Relaxed structures: ZnSiN2

The amount of B in ZnSiN2 was varied, by putting it in place of one Si atom in cells of 28 and 16 atoms. In each cell the atoms and the lattice relaxed.

B substituting for Si in ZnSiN2 (R3m), 14.3% B, relaxed in PBE (GPAW):
{"group": "R3", "cell": {"a": 8.058, "c": 15.609}, "sites": [["B", "3a", 0, 0, 0.9898], ["N", "3a", 0, 0, 0.3674], ["N", "3a", 0, 0, 0.8984], ["N", "9b", 0.0457, 0.23, 0.0326], ["N", "9b", 0.0462, 0.2386, 0.5528], ["N", "9b", 0.1427, 0.7144, 0.8866], ["N", "9b", 0.1435, 0.7145, 0.368], ["Si", "9b", 0.0503, 0.2437, 0.6605], ["Si", "9b", 0.1424, 0.7192, 0.9941], ["Zn", "3a", 0, 0, 0.5017], ["Zn", "9b", 0.0476, 0.2356, 0.1652], ["Zn", "9b", 0.1483, 0.7132, 0.5045]]}

B substituting for Si in ZnSiN2 (R3m), 25% B, spin-polarized, relaxed in PBE (GPAW):
{"group": "R3m", "cell": {"a": 6.027, "c": 15.568}, "sites": [["B", "3a", 0, 0, 0.9917], ["N", "3a", 0, 0, 0.3668], ["N", "3a", 0, 0, 0.8991], ["N", "9b", 0.0013, 0.5007, 0.886], ["N", "9b", 0.1707, 0.3415, 0.7], ["Si", "9b", 0.1682, 0.3364, 0.3278], ["Zn", "3a", 0, 0, 0.4997], ["Zn", "9b", 0.0083, 0.5042, 0.5005]]}
